Relaxed structures: ZrMo2

One point defect at a time was put into ZrMo2: Zr vacancy; Mo-on-Zr antisite. The perfect cell has 24 atoms. Its lattice was held, and the atoms relaxed.

A neutral Mo-on-Zr antisite in ZrMo2 (Fd-3m), 24-atom cell, relaxed in PBE (Quantum ESPRESSO):
{"group": "P-43m", "cell": {"a": 7.607}, "sites": [["Mo", "1a", 0, 0, 0], ["Mo", "4e", 0.3739, 0.3739, 0.6261], ["Mo", "12i", 0.1236, 0.1236, 0.6272], ["Zr", "3c", 0, 0.5, 0.5], ["Zr", "4e", 0.249, 0.249, 0.249]]}
